Relaxed structures: CuSe

The crystal structure of CuSe was changed from P63/mmc to P4/nmm, wurtzite or rocksalt. The composition was held, and the atoms and the lattice relaxed within each structure's symmetry.

CuSe (P63mc), relaxed in PBE+D3(BJ) (GPAW):
{"group": "P6_3mc", "cell": {"a": 3.732, "c": 6.615}, "sites": [["Cu", "2b", "1/3", "2/3", 0.0109], ["Se", "2b", "1/3", "2/3", 0.3651]]}
